Ti2GaC (R-3m)

The starting structure is a calculated one from the Alexandria database (agm001927458).

r2SCAN: meta-GGA DFT (our DFT code), gave the structure
HSE06: hybrid DFT (our DFT code), relaxed for itself

Computing times, on virtual CPUs of a shared AMD EPYC server
Method | k-points | One run
r2SCAN (our DFT code) | 13×13×13 | 39 s on 1 CPU
r2SCAN+rVV10 (our DFT code) | 13×13×13 | 25 s on 1 CPU
MS-PBEl (VASP) | 13×13×13 | not given
HSE06 (our DFT code) | 11×11×11 | 30 s on 6 CPUs
PBEsol+DMFT (w2dynamics) | 16×16×16 | not given
One run is the wall time to compute the 4-atom cell from scratch, at fixed geometry with those k-points, plus any analysis of its bands, orbitals and charges, which differs between methods. DMFT's k-points and times are for primitive cells, which can have fewer atoms, and one run covers its bands and all the iterations of its loop.

The formation energy's elemental references include diamond-cubic C. The plasma energy is the unscreened one, from the bands' slopes on the Fermi surface, which was sampled on a fine grid of its own, and not on the k-mesh. It is not the plasmon's energy, which is shifted by transitions between bands. Among metals that have been measured, Drude fits to optical data mostly come within 10% of such values for simple and noble metals. They are up to about 40% lower for transition metals and their compounds, and lower still for strongly correlated ones. The mean over directions is a root mean square, and can be far from the value in any one direction: here the values in the basal plane and along c differ by a factor of up to 1.8. The resistivity is only the part that phonons cause in a perfect, ordered crystal, by the Boltzmann equation with harmonic phonons and no thermal expansion. In tests, half of 74 compounds measured 1.1 to 2 times r2SCAN's value, or 1.2 to 2.1 times PBEsol's, in part from their defects. A quarter measured more, carbides often several times as much, and a few about a third less than was computed. The mean over directions is the inverse of the mean conductivity, and is near a polycrystal's value. HSE06 tends to make a metal's bands too wide and its moments too large, so a GGA is often nearer to measurement.

data_Ti2GaC
_symmetry_space_group_name_H-M 'R-3m'
_symmetry_Int_Tables_number 166
_cell_length_a 3.068
_cell_length_b 3.068
_cell_length_c 20.011
_cell_angle_alpha 90
_cell_angle_beta 90
_cell_angle_gamma 120
loop_
_atom_site_label
_atom_site_fract_x
_atom_site_fract_y
_atom_site_fract_z
C1 0 0 0.5
Ti1 0 0 0.2239
Ga1 0 0 0

Formation energy (eV/atom): r2SCAN gives −0.857, HSE06 gives −0.869
Volume per atom (Å³): r2SCAN gives 13.59, HSE06 gives 13.49
Resistivity from phonons at 300 K (mean over directions), in μΩ cm: r2SCAN gives 15.5
Drude plasma energy (mean over directions), in eV: r2SCAN gives 4.03

It has no band gap in r2SCAN, and the states at the Fermi level are mainly Ti d. It has none in HSE06 either. Dynamical mean-field theory (PBEsol+DMFT in w2dynamics; U = 3.7 eV and J = 0.57 eV on Ti d) describes the paramagnet at 600 K. Such results depend on U and J. The paramagnet is a Fermi liquid. It has a mass enhancement of 1.1 and no large unscreened d moment.

A sample of this composition has been made, with a cell that fits P63/mmc (quoted by Chen et al., 2015).

At 0 K, r2SCAN finds no imaginary vibration in a supercell of 500 atoms.